Relaxed structures: GaAlPSb

In GaAlPSb, every P atom was replaced by N or As. Each began in the structure of GaAlPSb, and the atoms and the lattice relaxed within its symmetry.

GaAlNSb (P3m1), unstable to distortion according to a learned potential, relaxed in PBEsol (Quantum ESPRESSO):
{"group": "P3m1", "cell": {"a": 3.551, "c": 6.718}, "sites": [["Al", "1a", 0, 0, 0.0915], ["Ga", "1b", "1/3", "2/3", 0.439], ["N", "1a", 0, 0, 0.3701], ["Sb", "1b", "1/3", "2/3", 0.8475]]}

GaAlAsSb (P3m1), held on the lattice of GaAlPSb, relaxed in PBEsol (Quantum ESPRESSO):
{"group": "P3m1", "cell": {"a": 4.083, "c": 6.765}, "sites": [["Al", "1a", 0, 0, 0.0168], ["As", "1a", 0, 0, 0.3757], ["Ga", "1b", "1/3", "2/3", 0.486], ["Sb", "1b", "1/3", "2/3", 0.8694]]}
